Relaxed structures: ZrTiTa2Si8

One point defect at a time was put into ZrTiTa2Si8: Si vacancy (next to 4 Si, 2 Ta and 2 Ti); Ti-on-Si antisite (next to 4 Si, 2 Ta and 2 Ti); Si-on-Ta antisite. The perfect cell has 36 atoms. Its lattice was held, and the atoms relaxed.

A neutral Si vacancy (next to 4 Si, 2 Ta and 2 Ti) in ZrTiTa2Si8 (Amm2), 36-atom cell, relaxed in r2SCAN:
35
Lattice="-7.1928 3.5799 0 0 -5.3698 -7.0558 0 -5.3698 7.0558" pbc="T T T"
Ti -0.003 -5.292 -5.618
Si -7.185 -0.035 -3.552
Si -1.673 -5.467 -3.514
Si -5.52 -5.273 -3.514
Si -3.551 -3.616 -3.479
Si -5.488 -1.876 -3.51
Si -1.769 -1.789 -3.509
Ta -1.863 -7.167 -1.462
Ta -5.33 -3.573 -1.462
Ta -1.769 -3.58 -1.498
Ta -5.403 -0.008 -1.493
Si -0.002 -8.895 -0.911
Si -7.191 -1.845 -0.911
Si -3.596 -5.37 -0.787
Si -3.546 -1.783 -0.75
Si 0 -1.79 -0.747
Si -1.73 -8.935 0.733
Si -5.472 -5.352 0.739
Si -1.721 -5.388 0.739
Si -5.463 -1.804 0.733
Si -1.692 -1.788 0.94
Si -5.501 1.788 0.94
Ti -7.19 -0.078 1.438
Zr -3.597 -7.153 1.459
Ti 0 -7.16 1.52
Zr -3.596 -3.586 1.459
Zr -3.596 0 1.464
Si -0.008 -5.335 3.504
Si -5.424 -3.58 3.547
Si -1.705 -3.494 3.545
Si -3.596 -5.37 3.582
Si -3.642 -1.754 3.577
Ta -1.79 -5.362 5.563
Ta -5.424 -1.79 5.557
Si -3.647 -3.587 6.305

A neutral Si vacancy (next to 4 Si, 2 Ta and 2 Ti) in ZrTiTa2Si8 (Amm2), 36-atom cell, relaxed in PBEsol (doubtful: it relaxed to a cell whose proportions differ from the given one's by over 8%):
35
Lattice="-7.1998 3.5758 0 0.0001 -5.3635 -6.9247 0.0001 -5.3635 6.9247" pbc="T T T"
Ti -0.001 -5.293 -5.535
Si -1.651 -5.483 -3.464
Si -5.549 -5.244 -3.464
Si -5.512 -1.892 -3.459
Si -7.193 -0.029 -3.501
Si -3.551 -3.616 -3.421
Ta -1.767 -3.577 -1.46
Ta -5.414 -0.01 -1.457
Ta -1.853 -7.16 -1.42
Ta -5.347 -3.567 -1.42
Si 0 -8.886 -0.895
Si 0 -5.416 -0.895
Si -3.6 -5.363 -0.797
Si -3.551 -1.779 -0.763
Si 0 -1.788 -0.741
Si -1.735 -8.927 0.765
Si -1.728 -5.38 0.772
Si -5.471 -5.347 0.772
Si -5.464 -1.8 0.765
Si -1.695 -1.785 0.969
Si -5.505 1.785 0.969
Zr -3.605 -7.148 1.416
Zr -3.595 -3.579 1.416
Ti -7.199 -0.07 1.39
Zr -3.6 0 1.417
Ti 0 -7.151 1.462
Si -0.007 -5.334 3.424
Si -1.77 -7.15 3.468
Si -3.6 -5.363 3.506
Si -5.429 -3.577 3.468
Si -1.687 -3.471 3.466
Si -3.649 -1.747 3.504
Ta -1.785 -5.353 5.468
Ta -5.433 -1.786 5.465
Si -3.649 -3.584 6.162

A neutral Ti-on-Si antisite (next to 4 Si, 2 Ta and 2 Ti) in ZrTiTa2Si8 (Amm2), 36-atom cell, relaxed in r2SCAN:
36
Lattice="-7.1928 3.5799 0 0 -5.3698 -7.0558 0 -5.3698 7.0558" pbc="T T T"
Ti -0.009 -5.314 -5.532
Si -5.395 -5.378 -3.508
Si -1.798 -5.361 -3.508
Si -3.514 -3.568 -3.514
Si -5.366 -1.769 -3.525
Si -7.183 -0.01 -3.531
Ti 0 -7.16 -3.346
Ta -2.015 -7.208 -1.505
Ta -1.761 -3.56 -1.492
Ta -5.178 -3.532 -1.505
Ta -5.391 -0.009 -1.487
Si -0.006 -5.515 -1.068
Si -7.186 -5.224 -1.068
Si -3.596 -5.37 -0.791
Si -3.488 -1.753 -0.716
Si 0 -1.79 -0.671
Si -1.707 -8.932 0.665
Si -5.508 -5.35 0.674
Si -1.685 -5.389 0.674
Si -5.485 -1.807 0.665
Si -1.681 -1.799 1.075
Si -5.511 1.799 1.075
Zr -3.57 -7.135 1.433
Zr -3.623 -3.604 1.433
Zr -3.596 0 1.447
Ti 0 -7.16 1.493
Ti -7.184 -0.056 1.524
Si -1.746 -7.152 3.537
Si -0.01 -5.36 3.525
Si -5.447 -3.588 3.537
Si -1.827 -3.601 3.531
Si -3.679 -1.802 3.541
Si -3.596 -5.37 3.576
Ta -1.802 -5.361 5.569
Ta -5.432 -1.81 5.564
Si -3.704 -3.617 6.34

A neutral Ti-on-Si antisite (next to 4 Si, 2 Ta and 2 Ti) in ZrTiTa2Si8 (Amm2), 36-atom cell, relaxed in PBEsol (doubtful: it relaxed to a cell whose proportions differ from the given one's by over 8%):
36
Lattice="-7.1998 3.5758 0 0.0001 -5.3635 -6.9247 0.0001 -5.3635 6.9247" pbc="T T T"
Ti -0.012 -5.304 -5.455
Si -3.506 -3.562 -3.456
Si -5.379 -1.771 -3.471
Si -7.193 -0.009 -3.479
Si -5.406 -5.363 -3.448
Si -1.794 -5.364 -3.448
Ti 0 -7.151 -3.291
Ta -2.022 -7.207 -1.464
Ta -5.178 -3.52 -1.464
Ta -1.748 -3.554 -1.443
Ta -5.409 -0.014 -1.444
Si -0.012 -5.528 -1.072
Si -7.187 -5.199 -1.072
Si -3.6 -5.363 -0.807
Si 0 -1.788 -0.659
Si -3.484 -1.745 -0.724
Si -1.711 -8.925 0.685
Si -1.69 -5.379 0.696
Si -5.51 -5.348 0.696
Si -5.489 -1.802 0.685
Si -1.682 -1.799 1.127
Si -5.518 1.799 1.127
Ti 0 -7.151 1.422
Zr -3.576 -7.127 1.389
Zr -3.624 -3.6 1.389
Zr -3.6 0 1.404
Ti -7.188 -0.06 1.47
Si -0.006 -5.355 3.446
Si -1.745 -7.14 3.461
Si -3.6 -5.363 3.507
Si -5.454 -3.587 3.461
Si -1.821 -3.592 3.453
Si -3.694 -1.801 3.469
Ta -1.791 -5.35 5.48
Ta -5.452 -1.81 5.481
Si -3.715 -3.618 6.201

A neutral Si-on-Ta antisite in ZrTiTa2Si8 (Amm2), 36-atom cell, relaxed in r2SCAN:
36
Lattice="-7.1928 3.5799 0 0 -5.3698 -7.0558 0 -5.3698 7.0558" pbc="T T T"
Ti -7.187 -1.786 -5.549
Si -7.09 -3.575 -3.701
Si -1.763 -5.333 -3.474
Si -3.609 -3.569 -3.459
Si -0.008 -3.572 -3.535
Si -5.416 -1.766 -3.519
Si -1.436 -7.156 -1.893
Ta -5.426 -3.576 -1.507
Ta -1.829 -3.515 -1.485
Ta -5.432 -0.015 -1.467
Si -0.088 -8.889 -0.799
Si -3.553 -5.445 -0.84
Si -0.071 -5.411 -0.808
Si -0.007 -1.805 -0.762
Si -3.628 -1.79 -0.73
Si -5.456 -5.343 0.733
Si -1.765 -8.941 0.789
Si -1.761 -5.379 0.779
Si -5.49 -1.791 0.813
Si -1.744 -1.793 0.83
Si -5.424 1.765 0.764
Zr -3.631 -7.154 1.475
Zr -3.601 -3.566 1.525
Ti -0.011 -3.585 1.521
Zr -3.591 -0.02 1.52
Ti -7.176 -3.585 1.557
Si -1.789 -7.163 3.528
Si -0.02 -5.38 3.513
Si -5.429 -0.019 3.548
Si -3.617 -5.372 3.615
Si -5.448 -3.582 3.56
Si -1.767 -3.615 3.591
Si -3.61 -1.799 3.682
Ta -1.805 -5.442 5.574
Ta -5.459 -1.773 5.575
Si -3.547 -3.504 6.204

A neutral Si-on-Ta antisite in ZrTiTa2Si8 (Amm2), 36-atom cell, relaxed in PBEsol (doubtful: it relaxed to a cell whose proportions differ from the given one's by over 8%):
36
Lattice="-7.1998 3.5758 0 0.0001 -5.3635 -6.9247 0.0001 -5.3635 6.9247" pbc="T T T"
Ti -7.184 -1.802 -5.441
Si -7.162 -3.565 -3.459
Si -5.396 -1.78 -3.454
Si -7.187 -0.002 -3.481
Si -5.428 -5.357 -3.448
Si -1.752 -5.332 -3.431
Si -3.571 -3.57 -3.413
Si -1.854 -7.155 -1.776
Ta -5.327 -3.581 -1.45
Ta -1.78 -3.533 -1.434
Ta -5.429 -0.016 -1.416
Si -0.097 -8.767 -0.897
Si -0.071 -5.508 -0.903
Si -3.536 -5.466 -0.835
Si -3.585 -1.772 -0.743
Si -7.198 1.769 -0.737
Si -5.475 -5.361 0.733
Si -1.723 -8.934 0.787
Si -1.715 -5.365 0.783
Si -5.493 -1.778 0.79
Si -5.427 1.778 0.831
Si -1.733 -1.794 0.881
Zr -3.603 -7.14 1.434
Ti -7.175 -3.579 1.479
Zr -3.604 -3.58 1.456
Ti -7.195 0.016 1.493
Zr -3.581 -0.005 1.455
Si -0.005 -5.366 3.43
Si -1.761 -7.151 3.461
Si -3.6 -5.364 3.547
Si -5.452 -3.586 3.486
Si -1.763 -3.612 3.494
Si -3.682 -1.795 3.556
Ta -1.755 -5.409 5.496
Ta -5.523 -1.762 5.495
Si -3.569 -3.498 6.081
